Computed properties of Sr2La2LiCuS2Te4 (Amm2)

Sr2La2LiCuS2Te4 was derived from SrLaAgSTe2 (Cmcm) by replacing Ag by Li, then making a 1 + 1 superlattice of Li and Cu (001) planes (on the ordered crystal's own axes).

r2SCAN: meta-GGA DFT (VASP), gave the structure
HSE06: hybrid DFT (VASP), at the r2SCAN geometry
PBEsol: plane-wave DFT (VASP), relaxed for itself

Computing times, on virtual CPUs of a shared Intel Xeon server
Method | k-points | One run
r2SCAN (VASP) | 6×6×3 | 4.8 min on 16 CPUs
PBEsol (VASP) | 6×6×3 | 3.7 min on 4 CPUs
OFR2 (VASP) | 6×6×3 | 16 min on 6 CPUs
HSE06 (VASP) | 4×4×2 | 11 min on 16 CPUs
One run is the wall time to compute the 12-atom cell from scratch, at fixed geometry with those k-points, plus any analysis of its bands, orbitals and charges, which differs between methods.

Spin-orbit coupling is left out of the properties listed below, though the crystal holds Te. The formation energy's elemental references include the S8 molecule.

data_Sr2La2LiCuS2Te4
_symmetry_space_group_name_H-M 'Amm2'
_symmetry_Int_Tables_number 38
_cell_length_a 10.998
_cell_length_b 4.403
_cell_length_c 14.414
_cell_angle_alpha 90
_cell_angle_beta 90
_cell_angle_gamma 90
loop_
_atom_site_label
_atom_site_fract_x
_atom_site_fract_y
_atom_site_fract_z
S1 0.5 0 0.9328
S2 0 0 0.0694
Sr1 0.5 0 0.2787
Sr2 0 0 0.7242
Cu1 0.5 0 0.5232
Li1 0 0 0.4804
Te1 0.3251 0 0.6474
Te2 0.1823 0 0.3489
La1 0.2541 0 0.9993

Property | r2SCAN | HSE06 | PBEsol
Band gap (eV) | 1.21 | 1.53 | 0.69
Formation energy (eV/atom) | −1.752 | n/a | −1.507
Volume per atom (Å³) | 29.08 | n/a | 27.64
Harmonic-mean electron mass (m_e) | 0.503 | n/a | 0.491
Harmonic-mean hole mass (m_e) | 0.72 | n/a | 0.44

In r2SCAN the gap is indirect.

At 0 K, the machine-learned potential PET-OMat-S finds it unstable, with imaginary vibration at the zone centre (down to 50i cm⁻¹).